Relaxed structures: WMoP2As2

The amount of Te in WMoP2As2 was varied, by putting it in place of one As atom (5-fold site) in cells of 36, 24 and 12 atoms. In each cell the atoms and the lattice relaxed.

Te substituting for As (5-fold site) in WMoP2As2 (Cm), 8.33% Te, relaxed in r2SCAN (VASP):
36
Lattice="-5.7392 -4.8509 -5.18 -5.7392 4.8509 -5.18 5.7782 4.8509 -5.2237" pbc="T T T"
W -4.553 3.214 -12.879
P -8.039 1.619 -11.912
P -2.281 3.244 -11.932
P -2.281 6.457 -11.932
P -4.962 1.599 -11.046
P -4.939 4.851 -11.013
Mo -1.042 1.645 -10.512
Mo -1.02 4.851 -10.466
Mo -1.042 8.056 -10.512
Mo -6.792 3.231 -10.43
As -3.425 1.624 -9.361
As -9.164 0 -9.327
As -3.391 4.851 -9.335
As -6.509 -1.616 -8.402
Te -0.813 0 -8.392
As -6.509 1.616 -8.402
As -0.738 3.253 -8.426
As -0.738 6.449 -8.426
W -4.618 0 -7.696
W 1.186 1.637 -7.699
W -4.606 3.23 -7.71
W 1.157 4.851 -7.732
P 3.452 4.851 -6.764
P -2.299 3.232 -6.733
P -2.433 0 -6.56
P 0.777 3.252 -5.866
P -4.97 4.851 -5.862
P -4.981 -1.625 -5.843
P -4.981 1.625 -5.843
Mo -1.052 1.62 -5.25
Mo -1.05 4.851 -5.272
As 2.314 3.227 -4.181
As -3.425 -1.622 -4.147
As -3.425 1.622 -4.147
As -0.761 0 -3.211
W 1.133 1.621 -2.53

Te substituting for As (5-fold site) in WMoP2As2 (Cm), 8.33% Te, relaxed in PBEsol (VASP):
36
Lattice="-5.7259 -4.792 -5.1558 -5.7259 4.792 -5.1558 5.7545 4.792 -5.1879" pbc="T T T"
W -4.55 3.177 -12.812
P -2.31 3.208 -11.852
P -2.31 6.376 -11.852
P -8.05 1.6 -11.841
P -4.956 1.58 -10.986
P -4.929 4.792 -10.95
Mo -1.047 1.623 -10.462
Mo -1.047 7.961 -10.462
Mo -6.777 3.193 -10.385
Mo -1.023 4.792 -10.417
As -9.118 0 -9.283
As -3.395 1.605 -9.313
As -3.356 4.792 -9.282
As -6.507 -1.596 -8.365
As -6.507 1.596 -8.365
As -0.752 3.211 -8.386
As -0.752 6.373 -8.386
Te -0.833 0 -8.34
W -4.608 0 -7.663
W 1.176 1.615 -7.656
W -4.597 3.19 -7.675
W 1.148 4.792 -7.69
P -2.324 3.192 -6.685
P 3.407 4.792 -6.708
P -2.463 0 -6.501
P -4.967 -1.607 -5.813
P -4.967 1.607 -5.813
P 0.77 3.212 -5.83
P -4.96 4.792 -5.83
Mo -1.052 4.792 -5.25
Mo -1.051 1.599 -5.229
As 2.331 3.187 -4.157
As -3.389 -1.604 -4.124
As -3.389 1.604 -4.124
As -0.772 0 -3.196
W 1.129 1.602 -2.519

Te substituting for As (5-fold site) in WMoP2As2 (Cm), 12.5% Te, relaxed in r2SCAN (VASP):
24
Lattice="5.7681 -4.8574 -0.0126 5.7564 1.6184 5.2113 -5.779 -1.6188 5.237" pbc="T T T"
As 2.318 -3.246 1.052
As 5.001 -4.835 1.964
W 6.895 -3.233 2.681
W 1.162 -1.596 2.71
P 9.198 -3.224 3.647
P 3.44 -4.88 3.662
P 3.435 -1.615 3.663
P 6.515 -1.632 4.539
P 0.757 -3.235 4.576
P 0.752 0.007 4.55
Mo 4.67 -3.27 5.094
Mo 4.677 0.032 5.097
Mo -1.092 -4.859 5.168
Mo -1.084 -1.617 5.168
As 2.289 0.008 6.247
As 2.292 -3.249 6.259
As -3.456 -1.609 6.283
As 4.984 -4.88 7.192
As -0.787 -3.239 7.216
Te 4.917 -1.621 7.22
W 6.917 -3.267 7.931
W 1.105 -1.619 7.927
P 3.294 -1.619 9.058
P 0.741 0.004 9.793

Te substituting for As (5-fold site) in WMoP2As2 (Cm), 12.5% Te, relaxed in PBEsol (VASP):
24
Lattice="5.7497 -4.7949 -0.0043 5.7456 1.5977 5.1928 -5.7534 -1.5984 5.2022" pbc="T T T"
As 2.338 -3.205 1.051
As 4.981 -4.776 1.953
W 6.88 -3.192 2.674
W 1.165 -1.577 2.696
P 3.413 -4.82 3.659
P 9.148 -3.18 3.652
P 3.406 -1.595 3.662
P 6.5 -1.61 4.529
P 0.757 0.008 4.53
P 0.764 -3.195 4.555
Mo -1.081 -4.797 5.13
Mo 4.663 -3.226 5.066
Mo -1.07 -1.597 5.131
Mo 4.67 0.03 5.067
As 2.321 -3.208 6.229
As -3.407 -1.589 6.248
As 2.318 0.009 6.216
As 4.971 -4.815 7.156
As -0.782 -3.198 7.172
Te 4.899 -1.6 7.193
W 6.909 -3.224 7.899
W 1.117 -1.598 7.883
P 3.265 -1.596 9.041
P 0.755 0.003 9.748

Te substituting for As (5-fold site) in WMoP2As2 (Cm), 25% Te, relaxed in r2SCAN (VASP):
12
Lattice="5.8166 -1.6131 0.0606 0.0546 3.2234 5.3195 0.0555 -3.2257 5.3211" pbc="T T T"
As 2.316 0.001 1.083
As 5.121 -1.614 2.038
W 1.244 -1.593 2.815
P 3.544 -1.605 3.741
P 0.812 -0.019 4.659
Mo 4.737 -3.25 5.221
Mo 4.741 0.026 5.233
As 2.38 -0.001 6.415
Te 5.095 -1.615 7.382
W 1.279 -1.635 8.163
P 3.452 -1.625 9.228
P 0.858 0.014 9.997

Te substituting for As (5-fold site) in WMoP2As2 (Cm), 25% Te, relaxed in PBEsol (VASP):
12
Lattice="5.7926 -1.5943 0.0666 0.0602 3.1859 5.2894 0.0613 -3.1876 5.2906" pbc="T T T"
As 5.095 -1.597 2.02
W 1.244 -1.577 2.799
P 3.512 -1.587 3.734
P 0.812 -0.017 4.636
Mo 4.728 -3.212 5.193
Mo 4.732 0.025 5.201
As 2.399 -3.189 6.369
As 2.401 0 6.375
Te 5.068 -1.594 7.348
W 1.283 -1.613 8.109
P 3.419 -1.603 9.201
P 0.873 0.014 9.943
